Orthorhombic K2PbSnIBr5 from first principles

This crystal was derived from Cs2PbSnBr6 (P4/mmm; itself made from CsPbBr3 by substitution) by replacing 16.7% of the Br by I in an ordered pattern, then replacing Cs by K.

Method
Structure relaxed by PBEsol in the program GPAW. Also run on that structure: the hybrid HSE06@PBE (GPAW). Relaxed separately: the machine-learned potential MACE-MPA-0.

Computing times, on virtual CPUs of a shared server
Method | k-points | One run
PBEsol (GPAW) | 5×5×3 | 4.3 min on 2 CPUs
HSE06@PBE (GPAW) | 3×3×1 | 60 s on 4 CPUs
MACE-MPA-0 | n/a | under 1 s on 1 CPU
One run is the wall time to compute the 10-atom cell from scratch, at fixed geometry with those k-points, plus any analysis of its bands, orbitals and charges, which differs between methods.

A machine-learned potential finds that this structure, once disturbed, distorts and gains at least 74 meV per atom. Spin-orbit coupling is left out of the properties listed below, though the crystal holds I and Pb. The formation energy's elemental references include the Br2 molecule and the I2 molecule.

Structure
data_K2PbSnIBr5
_symmetry_space_group_name_H-M 'Pmmm'
_symmetry_Int_Tables_number 47
_cell_length_a 5.772
_cell_length_b 6.033
_cell_length_c 11.56
_cell_angle_alpha 90
_cell_angle_beta 90
_cell_angle_gamma 90
loop_
_atom_site_label
_atom_site_fract_x
_atom_site_fract_y
_atom_site_fract_z
I1 0.5 0 0.5
Br1 0.5 0.5 0.2455
Br2 0 0.5 0.5
Br3 0.5 0 0
Br4 0 0.5 0
Sn1 0.5 0.5 0
K1 0 0 0.2343
Pb1 0.5 0.5 0.5

Properties
Property | PBEsol | HSE06@PBE | MACE-MPA-0
Band gap (eV) | 0.54 | 1.03 | n/a
Formation energy (eV/atom) | −1.227 | n/a | −1.257
Volume per atom (Å³) | 40.26 | n/a | 43.08
Harmonic-mean electron mass (m_e) | 0.129 | n/a | n/a

In PBEsol the gap is direct; the valence edge is mainly Br p and Sn s; the conduction edge is mainly Sn p.

Stability
At 0 K, MACE-MPA-0 finds it unstable, with imaginary vibration at the zone centre (down to 61i cm⁻¹).